Relaxed structures: AuInTe2

Sheets with different numbers of (100) layers were taken from layered AuInTe2, stacked as in the bulk. Indices refer to the conventional cell of the ordered crystal (Pccm). Each sheet stands free in vacuum, and its atoms and in-plane lattice relaxed.

AuInTe2 (Pccm), relaxed in rVV10 (VASP):
{"group": "Pccm", "cell": {"a": 5.009, "b": 7.425, "c": 7.238}, "sites": [["Au", "2a", 0, 0, 0], ["In", "2g", 0, 0.5, 0.25], ["Te", "4q", 0.319, 0.2809, 0]]}

AuInTe2 (Pccm), relaxed in r2SCAN+D3(BJ) (our DFT code):
{"group": "Pccm", "cell": {"a": 5.033, "b": 7.268, "c": 7.108}, "sites": [["Au", "2a", 0, 0, 0], ["In", "2g", 0, 0.5, 0.25], ["Te", "4q", 0.3088, 0.2825, 0]]}

AuInTe2 (Pccm), relaxed in PBEsol+D4 (our DFT code) (doubtful: it relaxed to a cell whose proportions differ from the given one's by over 8%):
{"group": "Pccm", "cell": {"a": 4.663, "b": 7.23, "c": 6.921}, "sites": [["Au", "2a", 0, 0, 0], ["In", "2g", 0, 0.5, 0.25], ["Te", "4q", 0.3395, 0.2782, 0]]}

AuInTe2 (Pccm), relaxed in r2SCAN+rVV10 (our DFT code):
{"group": "Pccm", "cell": {"a": 5.003, "b": 7.27, "c": 7.095}, "sites": [["Au", "2a", 0, 0, 0], ["In", "2g", 0, 0.5, 0.25], ["Te", "4q", 0.3114, 0.282, 0]]}

A sheet of AuInTe2 (Pccm), 1 layer, relaxed in HSE06+D3 (VASP):
8
Lattice="6.9087 0 0 0 7.2422 0 0 0 16.1913" pbc="T T F"
Te 4.901 0 6.476
Te 2.008 3.621 6.476
Au 0 0 8.096
In 3.454 1.811 8.096
Au 0 3.621 8.096
In 3.454 5.432 8.096
Te 2.008 0 9.715
Te 4.901 3.621 9.715

A sheet of AuInTe2 (Pccm), 1 layer, relaxed in rVV10 (VASP):
8
Lattice="6.9671 0 0 0 7.2742 0 0 0 16.1913" pbc="T T F"
Te 4.959 0 6.403
Te 2.008 3.637 6.403
Au 0 0 8.096
In 3.484 1.819 8.096
Au 0 3.637 8.096
In 3.484 5.456 8.096
Te 2.008 0 9.789
Te 4.959 3.637 9.789

A sheet of AuInTe2 (Pccm), 1 layer, relaxed in r2SCAN+D3(BJ) (our DFT code):
8
Lattice="6.8158 0 0 0 7.1399 0 0 0 16.1913" pbc="T T F"
Te 4.848 0 6.43
Te 1.968 3.57 6.43
Au 0 0 8.096
In 3.408 1.785 8.096
Au 0 3.57 8.096
In 3.408 5.355 8.096
Te 1.968 0 9.761
Te 4.848 3.57 9.761

A sheet of AuInTe2 (Pccm), 1 layer, relaxed in PBEsol+D4 (our DFT code):
8
Lattice="6.6849 0 0 0 7.0104 0 0 0 16.1913" pbc="T T F"
Te 4.762 0 6.405
Te 1.923 3.505 6.405
Au 0 0 8.096
In 3.342 1.753 8.096
Au 0 3.505 8.096
In 3.342 5.258 8.096
Te 1.923 0 9.786
Te 4.762 3.505 9.786

A sheet of AuInTe2 (Pccm), 1 layer, relaxed in r2SCAN+rVV10 (our DFT code):
8
Lattice="6.7869 0 0 0 7.1027 0 0 0 16.1913" pbc="T T F"
Te 4.829 0 6.422
Te 1.958 3.551 6.422
Au 0 0 8.096
In 3.393 1.776 8.096
Au 0 3.551 8.096
In 3.393 5.327 8.096
Te 1.958 0 9.769
Te 4.829 3.551 9.769

A sheet of AuInTe2 (Pccm), 2 layers, relaxed in HSE06+D3 (VASP):
16
Lattice="7.0898 0 0 0 7.2003 0 0 0 21.1838" pbc="T T F"
Te 5.008 0 6.372
Te 2.082 3.6 6.372
Au 7.039 0 7.966
In 3.545 1.8 7.98
Au 0.051 3.6 7.966
In 3.545 5.4 7.98
Te 1.999 0 9.527
Te 5.091 3.6 9.527
Te 5.091 0 11.656
Te 1.999 3.6 11.656
Au 0.051 0 13.218
In 3.545 1.8 13.204
Au 7.039 3.6 13.218
In 3.545 5.4 13.204
Te 2.082 0 14.812
Te 5.008 3.6 14.812

A sheet of AuInTe2 (Pccm), 2 layers, relaxed in rVV10 (VASP):
16
Lattice="7.2062 0 0 0 7.234 0 0 0 21.1838" pbc="T T F"
Te 5.104 0 6.362
Te 2.102 3.617 6.362
Au 7.13 0 8.042
In 3.603 1.809 8.037
Au 0.076 3.617 8.042
In 3.603 5.426 8.037
Te 1.996 0 9.655
Te 5.21 3.617 9.655
Te 5.21 0 11.529
Te 1.996 3.617 11.529
Au 0.076 0 13.142
In 3.603 1.809 13.147
Au 7.13 3.617 13.142
In 3.603 5.426 13.147
Te 2.102 0 14.822
Te 5.104 3.617 14.822

A sheet of AuInTe2 (Pccm), 2 layers, relaxed in r2SCAN+D3(BJ) (our DFT code):
16
Lattice="7.0573 0 0 0 7.1078 0 0 0 21.1838" pbc="T T F"
Te 4.989 0 6.384
Te 2.068 3.554 6.384
Au 6.988 0 8.018
In 3.529 1.777 8.031
Au 0.07 3.554 8.018
In 3.529 5.331 8.031
Te 1.96 0 9.603
Te 5.097 3.554 9.603
Te 5.097 0 11.581
Te 1.96 3.554 11.581
Au 0.07 0 13.166
In 3.529 1.777 13.153
Au 6.988 3.554 13.166
In 3.529 5.331 13.153
Te 2.068 0 14.8
Te 4.989 3.554 14.8

A sheet of AuInTe2 (Pccm), 2 layers, relaxed in PBEsol+D4 (our DFT code):
16
Lattice="6.9773 0 0 0 6.9469 0 0 0 21.1838" pbc="T T F"
Te 4.949 0 6.541
Te 2.029 3.473 6.541
In 3.489 1.737 8.202
In 3.489 5.21 8.202
Au 6.857 0 8.26
Au 0.12 3.473 8.26
Te 1.918 0 9.81
Te 5.059 3.473 9.81
Te 5.059 0 11.374
Te 1.918 3.473 11.374
Au 0.12 0 12.924
Au 6.857 3.473 12.924
In 3.489 1.737 12.981
In 3.489 5.21 12.981
Te 2.029 0 14.642
Te 4.949 3.473 14.642

A sheet of AuInTe2 (Pccm), 2 layers, relaxed in r2SCAN+rVV10 (our DFT code):
16
Lattice="7.049 0 0 0 7.0817 0 0 0 21.1838" pbc="T T F"
Te 4.984 0 6.397
Te 2.065 3.541 6.397
Au 6.975 0 8.039
In 3.524 1.77 8.049
Au 0.074 3.541 8.039
In 3.524 5.311 8.049
Te 1.953 0 9.625
Te 5.096 3.541 9.625
Te 5.096 0 11.559
Te 1.953 3.541 11.559
Au 0.074 0 13.145
In 3.524 1.77 13.135
Au 6.975 3.541 13.145
In 3.524 5.311 13.135
Te 2.065 0 14.786
Te 4.984 3.541 14.786

A sheet of AuInTe2 (Pccm), 4 layers, relaxed in HSE06+D3 (VASP):
32
Lattice="7.1982 0 0 0 7.1898 0 0 0 31.1689" pbc="T T F"
Te 5.092 0 6.291
Te 2.106 3.595 6.291
Au 7.145 0 7.864
In 3.599 1.797 7.873
Au 0.053 3.595 7.864
In 3.599 5.392 7.873
Te 2.024 0 9.395
Te 5.174 3.595 9.395
Te 5.136 0 11.459
Te 2.062 3.595 11.459
Au 7.197 0 13.002
In 3.599 1.797 13.008
Au 0.001 3.595 13.002
In 3.599 5.392 13.008
Te 2.054 0 14.551
Te 5.145 3.595 14.551
Te 5.145 0 16.617
Te 2.054 3.595 16.617
Au 0.001 0 18.167
In 3.599 1.797 18.161
Au 7.197 3.595 18.167
In 3.599 5.392 18.161
Te 2.062 0 19.71
Te 5.136 3.595 19.71
Te 5.174 0 21.774
Te 2.024 3.595 21.774
Au 0.053 0 23.305
In 3.599 1.797 23.296
Au 7.145 3.595 23.305
In 3.599 5.392 23.296
Te 2.106 0 24.877
Te 5.092 3.595 24.877

A sheet of AuInTe2 (Pccm), 4 layers, relaxed in rVV10 (VASP):
32
Lattice="7.3199 0 0 0 7.2236 0 0 0 31.1689" pbc="T T F"
Te 5.194 0 6.319
Te 2.126 3.612 6.319
Au 7.245 0 7.975
In 3.66 1.806 7.967
Au 0.075 3.612 7.975
In 3.66 5.418 7.967
Te 2.022 0 9.562
Te 5.297 3.612 9.562
Te 5.254 0 11.414
Te 2.066 3.612 11.414
Au 7.317 0 13.036
In 3.66 1.806 13.044
Au 0.003 3.612 13.036
In 3.66 5.418 13.044
Te 2.054 0 14.664
Te 5.266 3.612 14.664
Te 5.266 0 16.505
Te 2.054 3.612 16.505
Au 0.003 0 18.133
In 3.66 1.806 18.125
Au 7.317 3.612 18.133
In 3.66 5.418 18.125
Te 2.066 0 19.754
Te 5.254 3.612 19.754
Te 5.297 0 21.606
Te 2.022 3.612 21.606
Au 0.075 0 23.194
In 3.66 1.806 23.202
Au 7.245 3.612 23.194
In 3.66 5.418 23.202
Te 2.126 0 24.85
Te 5.194 3.612 24.85

A sheet of AuInTe2 (Pccm), 4 layers, relaxed in r2SCAN+D3(BJ) (our DFT code):
32
Lattice="7.1716 0 0 0 7.099 0 0 0 31.1689" pbc="T T F"
Te 5.078 0 6.335
Te 2.094 3.549 6.335
Au 7.103 0 7.943
Au 0.069 3.549 7.943
In 3.586 1.775 7.956
In 3.586 5.324 7.956
Te 1.985 0 9.502
Te 5.187 3.549 9.502
Te 5.134 0 11.453
Te 2.038 3.549 11.453
Au 7.169 0 13.025
In 3.586 1.775 13.038
Au 0.002 3.549 13.025
In 3.586 5.324 13.038
Te 2.022 0 14.611
Te 5.15 3.549 14.611
Te 5.15 0 16.558
Te 2.022 3.549 16.558
Au 0.002 0 18.144
In 3.586 1.775 18.13
Au 7.169 3.549 18.144
In 3.586 5.324 18.13
Te 2.038 0 19.716
Te 5.134 3.549 19.716
Te 5.187 0 21.667
Te 1.985 3.549 21.667
Au 0.069 0 23.226
In 3.586 1.775 23.213
Au 7.103 3.549 23.226
In 3.586 5.324 23.213
Te 2.094 0 24.834
Te 5.078 3.549 24.834

A sheet of AuInTe2 (Pccm), 4 layers, relaxed in PBEsol+D4 (our DFT code):
32
Lattice="7.1129 0 0 0 6.9372 0 0 0 31.1689" pbc="T T F"
Te 5.059 0 6.852
Te 2.053 3.469 6.852
Au 7.002 0 8.54
In 3.556 1.734 8.477
Au 0.111 3.469 8.54
In 3.556 5.203 8.477
Te 1.955 0 10.059
Te 5.158 3.469 10.059
Te 5.12 0 11.604
Te 1.993 3.469 11.604
Au 7.108 0 13.212
In 3.556 1.734 13.213
Au 0.004 3.469 13.212
In 3.556 5.203 13.213
Te 1.985 0 14.817
Te 5.128 3.469 14.817
Te 5.128 0 16.352
Te 1.985 3.469 16.352
Au 0.004 0 17.957
In 3.556 1.734 17.956
Au 7.108 3.469 17.957
In 3.556 5.203 17.956
Te 1.993 0 19.565
Te 5.12 3.469 19.565
Te 5.158 0 21.11
Te 1.955 3.469 21.11
Au 0.111 0 22.629
Au 7.002 3.469 22.629
In 3.556 1.734 22.691
In 3.556 5.203 22.691
Te 2.053 0 24.317
Te 5.059 3.469 24.317

A sheet of AuInTe2 (Pccm), 4 layers, relaxed in r2SCAN+rVV10 (our DFT code):
32
Lattice="7.1576 0 0 0 7.0766 0 0 0 31.1689" pbc="T T F"
Te 5.067 0 6.337
Te 2.09 3.538 6.337
Au 7.084 0 7.953
In 3.579 1.769 7.965
Au 0.074 3.538 7.953
In 3.579 5.307 7.965
Te 1.976 0 9.515
Te 5.182 3.538 9.515
Te 5.13 0 11.436
Te 2.028 3.538 11.436
Au 0 0 13.019
In 3.579 1.769 13.027
Au 0 3.538 13.019
In 3.579 5.307 13.027
Te 2.018 0 14.612
Te 5.14 3.538 14.612
Te 5.14 0 16.557
Te 2.018 3.538 16.557
In 3.579 1.769 18.142
In 3.579 5.307 18.142
Au 0 0 18.15
Au 0 3.538 18.15
Te 2.028 0 19.733
Te 5.13 3.538 19.733
Te 5.182 0 21.653
Te 1.976 3.538 21.653
Au 0.074 0 23.216
In 3.579 1.769 23.204
Au 7.084 3.538 23.216
In 3.579 5.307 23.204
Te 2.09 0 24.832
Te 5.067 3.538 24.832
